Relaxed structures: ZnPbO2

In ZnPbO2 at 3 GPa, every Zn atom was replaced by Mg, Cu or Ge. Each began in the structure of ZnPbO2, and the atoms and the lattice relaxed at 3 GPa within its symmetry.

CuPbO2 (P4mm), at 3 GPa, relaxed in PBEsol (Quantum ESPRESSO) (doubtful):
{"group": "P4mm", "cell": {"a": 3.868, "c": 3.625}, "sites": [["Cu", "1a", 0, 0, 0.1352], ["O", "2c", 0, 0.5, 0.0875], ["Pb", "1b", 0.5, 0.5, 0.6897]]}
